Relaxed structures: Fe4Co3Ni9

The amount of Pd in Fe4Co3Ni9 was varied, by putting it in place of one Ni atom (site 3 of 5) in cells of 32 and 16 atoms. In each cell the atoms and the lattice relaxed.

Fe4Co3Ni9 (P-4m2), spin-polarized, relaxed in PBEsol:
{"group": "P-4m2", "cell": {"a": 3.497, "c": 13.859}, "sites": [["Co", "1c", 0.5, 0.5, 0.5], ["Co", "2g", 0, 0.5, 0.376], ["Fe", "1a", 0, 0, 0], ["Fe", "1d", 0, 0, 0.5], ["Fe", "2e", 0, 0, 0.2523], ["Ni", "1b", 0.5, 0.5, 0], ["Ni", "2f", 0.5, 0.5, 0.2502], ["Ni", "2g", 0, 0.5, 0.125], ["Ni", "2g", 0, 0.5, 0.6259], ["Ni", "2g", 0, 0.5, 0.8746]]}

Fe4Co3Ni9 (P-4m2), spin-polarized, relaxed in HSE06:
{"group": "P-4m2", "cell": {"a": 3.579, "c": 14.203}, "sites": [["Co", "1c", 0.5, 0.5, 0.5], ["Co", "2g", 0, 0.5, 0.3713], ["Fe", "1a", 0, 0, 0], ["Fe", "1d", 0, 0, 0.5], ["Fe", "2e", 0, 0, 0.2489], ["Ni", "1b", 0.5, 0.5, 0], ["Ni", "2f", 0.5, 0.5, 0.2459], ["Ni", "2g", 0, 0.5, 0.1237], ["Ni", "2g", 0, 0.5, 0.6271], ["Ni", "2g", 0, 0.5, 0.8768]]}

Pd substituting for Ni (site 3 of 5) in Fe4Co3Ni9 (P-4m2), 5.56% Pd, spin-polarized, relaxed in r2SCAN:
32
Lattice="-3.5512 3.5495 0 -3.5512 -3.5495 0 3.5512 0 13.9918" pbc="T T T"
Ni -5.327 -1.746 0.05
Ni -5.327 1.746 0.05
Fe -7.062 0 0.055
Fe -3.591 0 0.055
Ni -3.551 -1.775 1.781
Ni -5.327 0 1.803
Ni -1.776 0 1.77
Ni -3.551 1.775 1.781
Ni -1.776 -1.772 3.507
Ni -1.776 1.772 3.507
Fe -3.545 0 3.551
Fe -0.006 0 3.551
Ni -5.327 0 5.219
Ni -1.776 0 5.227
Co -3.551 -1.775 5.253
Co -3.551 1.775 5.253
Co -1.776 -1.777 6.978
Fe -3.558 0 6.978
Fe 0.007 0 6.978
Co -1.776 1.777 6.978
Ni 0 -1.775 8.734
Co -1.776 0 8.687
Co 1.776 0 8.72
Ni 0 1.775 8.734
Fe -3.516 0 10.403
Fe -0.035 0 10.403
Ni -1.776 -1.745 10.454
Ni -1.776 1.745 10.454
Ni 0 -1.775 12.24
Ni -1.776 0 12.247
Pd 1.776 0 12.244
Ni 0 1.775 12.24

Pd substituting for Ni (site 3 of 5) in Fe4Co3Ni9 (P-4m2), 5.56% Pd, spin-polarized, relaxed in PBEsol:
32
Lattice="-3.5238 3.5212 0 -3.5238 -3.5212 0 3.5238 0 13.8768" pbc="T T T"
Ni -5.286 -1.731 0.049
Ni -5.286 1.731 0.049
Fe -7.007 0 0.054
Fe -3.564 0 0.054
Ni -3.524 -1.761 1.766
Ni -5.286 0 1.791
Ni -1.762 0 1.756
Ni -3.524 1.761 1.766
Ni -1.762 -1.757 3.489
Fe -3.517 0 3.518
Fe -0.007 0 3.518
Ni -1.762 1.757 3.489
Co -3.524 -1.761 5.218
Ni -5.286 0 5.186
Ni -1.762 0 5.196
Co -3.524 1.761 5.218
Co -1.762 -1.763 6.921
Fe -3.531 0 6.921
Fe 0.008 0 6.921
Co -1.762 1.763 6.921
Co -1.762 0 8.609
Co 1.762 0 8.641
Ni 0 -1.761 8.652
Ni 0 1.761 8.652
Fe -3.488 0 10.322
Fe -0.036 0 10.322
Ni -1.762 -1.733 10.358
Ni -1.762 1.733 10.358
Ni 0 -1.761 12.137
Ni -1.762 0 12.142
Pd 1.762 0 12.141
Ni 0 1.761 12.137

Pd substituting for Ni (site 3 of 5) in Fe4Co3Ni9 (P-4m2), 11.1% Pd, spin-polarized, relaxed in r2SCAN:
16
Lattice="3.5748 0 0 0 3.5676 0 0 0 14.0211" pbc="T T T"
Fe 0 0 0.112
Ni 1.787 1.784 0.1
Ni 1.787 0 1.824
Ni 0 1.784 1.819
Ni 1.787 1.784 3.535
Fe 0 0 3.576
Ni 1.787 0 5.236
Co 0 1.784 5.267
Fe 0 0 6.975
Co 1.787 1.784 6.976
Co 1.787 0 8.686
Ni 0 1.784 8.717
Fe 0 0 10.369
Ni 1.787 1.784 10.425
Pd 1.787 0 12.269
Ni 0 1.784 12.262

Pd substituting for Ni (site 3 of 5) in Fe4Co3Ni9 (P-4m2), 11.1% Pd, spin-polarized, relaxed in PBEsol:
16
Lattice="3.5354 0 0 0 3.5292 0 0 0 13.9718" pbc="T T T"
Fe 0 0 0.109
Ni 1.768 1.765 0.097
Ni 1.768 0 1.818
Ni 0 1.765 1.811
Ni 1.768 1.765 3.53
Fe 0 0 3.56
Ni 1.768 0 5.227
Co 0 1.765 5.254
Fe 0 0 6.951
Co 1.768 1.765 6.952
Co 1.768 0 8.652
Ni 0 1.765 8.679
Fe 0 0 10.339
Ni 1.768 1.765 10.381
Pd 1.768 0 12.223
Ni 0 1.765 12.22

Pd substituting for Ni (site 3 of 5) in Fe4Co3Ni9 (P-4m2), 11.1% Pd, spin-polarized, relaxed in HSE06:
16
Lattice="3.6167 0 0 0 3.6239 0 0 0 14.2749" pbc="T T T"
Fe 0 0 0.107
Ni 1.808 1.812 0.082
Ni 1.808 0 1.822
Ni 0 1.812 1.833
Ni 1.808 1.812 3.548
Fe 0 0 3.591
Ni 1.808 0 5.326
Co 0 1.812 5.299
Fe 0 0 7.102
Co 1.808 1.812 7.105
Co 1.808 0 8.909
Ni 0 1.812 8.887
Fe 0 0 10.611
Ni 1.808 1.812 10.676
Pd 1.808 0 12.509
Ni 0 1.812 12.52
